Relaxed structures: Ge3N4

The crystal structure of Ge3N4 was changed from I-43d to P63/m or Fd-3m. The composition was held, and the atoms and the lattice relaxed within each structure's symmetry.

Ge3N4 (I-43d), relaxed in LDA (GPAW):
{"group": "I-43d", "cell": {"a": 6.785}, "sites": [["Ge", "12b", 0, 0.25, 0.875], ["N", "16c", 0.0248, 0.0248, 0.0248]]}

Ge3N4 (P63/m), relaxed in LDA (GPAW):
{"group": "P6_3/m", "cell": {"a": 8.029, "c": 3.073}, "sites": [["Ge", "6h", 0.1686, 0.7618, 0.25], ["N", "2c", "1/3", "2/3", 0.25], ["N", "6h", 0.0247, 0.6942, 0.75]]}
